Sr2BiInS5 (Cmc21)

Sr2BiInS5 was built from Ba2BiInS5 (Cmc21) by replacing Ba by Sr.

The geometry is from r2SCAN (500 eV cutoff) under symmetry constraints. Single-point runs followed with the hybrid HSE06 and the hybrid DD-r2SCANH+SOC. Values from PBEsol follow a separate relaxation.

Computing times, on virtual CPUs of a shared AMD EPYC server
Method | k-points | One run
r2SCAN | 6×6×2 | 1.9 min on 2 CPUs
PBEsol | 6×6×2 | 2.1 min on 1 CPU
HSE06 | 3×3×1 | 54 s on 2 CPUs
DD-r2SCANH+SOC | 3×3×1 | 4.9 min on 6 CPUs
One run is the wall time to compute the 18-atom cell from scratch, at fixed geometry with those k-points, plus any analysis of its bands, orbitals and charges, which differs between methods. One run of DD-r2SCANH+SOC leaves out the run for its permittivity.

The formation energy's elemental references include the S8 molecule. DD-r2SCANH is a dielectric-dependent global hybrid on r2SCAN, whose share of exact exchange is 1/ε∞. By the cell's electronic permittivity in r2SCAN, 1/ε∞ is 15.6%.

The crystal is orthorhombic, Cmc21 (No. 36), with a = 4.077 Å, b = 17.931 Å, c = 12.515 Å. Its sites are S 4a (0, 0.0441, 0.3704), 4a (0, 0.7185, 0.4873), 4a (0, 0.6837, 0.1775), 4a (0, 0.3618, 0.3141), 4a (0, 0.4936, 0.0848); In 4a (0, 0.5530, 0.2578); Sr 4a (0, 0.1100, 0.9956), 4a (0, 0.1289, 0.6247); Bi 4a (0, 0.2172, 0.3370). Sr has 8 S at 3.04 to 3.53 Å; In has 4 S at 2.41 to 2.55 Å; Bi has 6 S at 2.61 to 3.13 Å.

At 0 K, r2SCAN finds no imaginary vibration at the zone centre.

Band gap (eV): r2SCAN gives 1.90, HSE06 gives 2.35, PBEsol gives 1.40, DD-r2SCANH+SOC gives 2.39
Formation energy (eV/atom): r2SCAN gives −1.467, PBEsol gives −1.284
Volume per atom (Å³): r2SCAN gives 25.42, PBEsol gives 24.36
Mean static permittivity: r2SCAN gives 27.1, PBEsol gives 23.9
Bulk modulus (GPa): PBEsol gives 47
Harmonic-mean electron mass (m_e): r2SCAN gives 0.308, PBEsol gives 0.274

In r2SCAN the gap is indirect; the valence edge is mainly S p; the conduction edge is mainly In s and S p. r2SCAN+D4+SOC in a DFT program has no result, as its dispersion term jumps near this geometry.